Crystal record: Ni3PtGe2Si2 (Pm)

Ni3PtGe2Si2 was built from Ni2GeSi (P21/m; itself made from NiGe by substitution) by replacing 25% of the Ni by Pt in an ordered pattern.

How was it computed?
Structure relaxed by PBE in a DFT program. Relaxed separately: the machine-learned potential PET-OMat-S.

Computing times, on virtual CPUs of a shared Intel Xeon (Granite Rapids) server
Method | k-points | One run
PBE | 7×10×6 | 4.6 min on 1 CPU
PET-OMat-S | n/a | under 1 s on 1 CPU
One run is the wall time to compute the 8-atom cell from scratch, at fixed geometry with those k-points, plus any analysis of its bands, orbitals and charges, which differs between methods.

The density of states is a broadened average over interpolated bands, and can be 20% or more from the value at the Fermi level itself. The properties listed below are for a state with no moment on Ni.

Where are the atoms?
The crystal is monoclinic (Pm). Its primitive cell in fractional coordinates:
a, b, c = 5.388, 3.482, 5.885 Å; α, β, γ = 90°, 90.13°, 90°
Si 0.6881 0.25 0.0907
Si 0.3061 0.75 0.9329
Pt 0.4967 0.25 0.7029
Ni 0.503 0.75 0.2953
Ni 0.0045 0.25 0.8276
Ni 0.983 0.75 0.1796
Ge 0.1863 0.25 0.3912
Ge 0.8323 0.75 0.5798

What does the calculation predict?
Formation energy (eV/atom): PBE gives −0.443, PET-OMat-S gives −0.422
Volume per atom (Å³): PBE gives 13.80, PET-OMat-S gives 13.75
Bulk modulus (GPa): PET-OMat-S gives 145
Density of states within 0.4 eV of E_F (states/eV per atom): PBE gives 0.32

It has no band gap in PBE.

What is known of its stability?
At 0 K, PET-OMat-S finds no imaginary vibration in a supercell of 32 atoms.